Relaxed structures: In2Si2O7

Biaxial strain was applied to In2Si2O7 in the (100) plane. Positive strain is tensile. The atoms and the rest of the lattice relaxed, so that the only stress is the imposed one.

In2Si2O7 (C2/m), +0.75% biaxial strain in the (100) plane, relaxed in PBE (VASP):
{"group": "C2/m", "cell": {"a": 6.684, "b": 8.819, "c": 4.801, "beta": 103.2}, "sites": [["In", "4g", 0, 0.3095, 0], ["O", "2c", 0, 0, 0.5], ["O", "4i", 0.1093, 0.5, 0.2854], ["O", "8j", 0.2332, 0.1546, 0.2172], ["Si", "4i", 0.2193, 0, 0.4075]]}

In2Si2O7 (C2/m), +1.5% biaxial strain in the (100) plane, relaxed in PBE (VASP):
{"group": "C2/m", "cell": {"a": 6.648, "b": 8.885, "c": 4.837, "beta": 103.47}, "sites": [["In", "4g", 0, 0.3106, 0], ["O", "2c", 0, 0, 0.5], ["O", "4i", 0.1083, 0.5, 0.2866], ["O", "8j", 0.2325, 0.1538, 0.2162], ["Si", "4i", 0.2194, 0, 0.4059]]}

In2Si2O7 (C2/m), +2.25% biaxial strain in the (100) plane, relaxed in PBE (VASP):
{"group": "C2/m", "cell": {"a": 6.612, "b": 8.95, "c": 4.872, "beta": 103.72}, "sites": [["In", "4g", 0, 0.3117, 0], ["O", "2c", 0, 0, 0.5], ["O", "4i", 0.1072, 0.5, 0.2879], ["O", "8j", 0.2318, 0.1531, 0.2153], ["Si", "4i", 0.2197, 0, 0.4044]]}

In2Si2O7 (C2/m), +2.25% biaxial strain in the (100) plane, other dimensions held, relaxed in PBE (VASP):
{"group": "C2/m", "cell": {"a": 6.728, "b": 8.95, "c": 4.872, "beta": 103.19}, "sites": [["In", "4g", 0, 0.3111, 0], ["O", "2c", 0, 0, 0.5], ["O", "4i", 0.1107, 0.5, 0.288], ["O", "8j", 0.2314, 0.1529, 0.2155], ["Si", "4i", 0.218, 0, 0.4061]]}
